Relaxed structures: SiO2

One point defect at a time was put into SiO2: Si vacancy; O vacancy. The perfect cell has 30 atoms. Its lattice was held, and the atoms relaxed.

A neutral Si vacancy in SiO2 (I41/amd), 30-atom cell, spin-polarized, relaxed in PBEsol (VASP):
{"group": "I-4", "cell": {"a": 7.828, "c": 8.471}, "sites": [["O", "4e", 0, 0, 0.2452], ["O", "4f", 0, 0.5, 0.0395], ["O", "8g", 0.0952, 0.7012, 0.2903], ["O", "8g", 0.0983, 0.704, 0.7155], ["O", "8g", 0.1017, 0.2023, 0.5404], ["O", "8g", 0.1058, 0.206, 0.9608], ["Si", "2c", 0, 0.5, 0.25], ["Si", "8g", 0.0986, 0.702, 0.5026], ["Si", "8g", 0.0993, 0.1924, 0.7574]]}

A neutral O vacancy in SiO2 (I41/amd), 30-atom cell, relaxed in PBEsol (VASP):
29
Lattice="5.2511 1.7504 -4.2354 5.2511 1.7504 4.2354 1.7504 -5.2511 -4.2354" pbc="T T T"
Si 6.979 -1.746 -6.329
O 7.021 -1.743 -4.565
O 10.504 -1.728 -4.609
Si 8.764 -1.742 -4.239
Si 5.251 -1.75 -4.142
O 5.259 -3.512 -3.902
O 5.244 0.011 -3.902
O 8.762 -0.002 -3.863
O 8.806 -1.759 -2.473
O 1.697 -1.742 -2.473
O 5.256 1.742 -2.465
O 8.747 1.758 -2.465
Si 5.249 -3.465 -2.151
Si 5.253 -0.036 -2.151
Si 8.774 -0.005 -2.094
O 3.5 -3.441 -1.78
O 6.994 -3.427 -1.783
O 3.508 -0.074 -1.783
O 7.002 -0.06 -1.78
O 10.502 0 -1.714
O 1.75 0 -0.368
O 5.25 -0.022 -0.373
O 8.732 -0.007 -0.33
Si 7 -3.47 -0.003
Si 3.502 -0.03 -0.003
Si 6.99 -0.008 -0.004
O 7.001 1.75 0.331
O 6.991 -1.749 0.373
Si 7.001 1.75 2.1
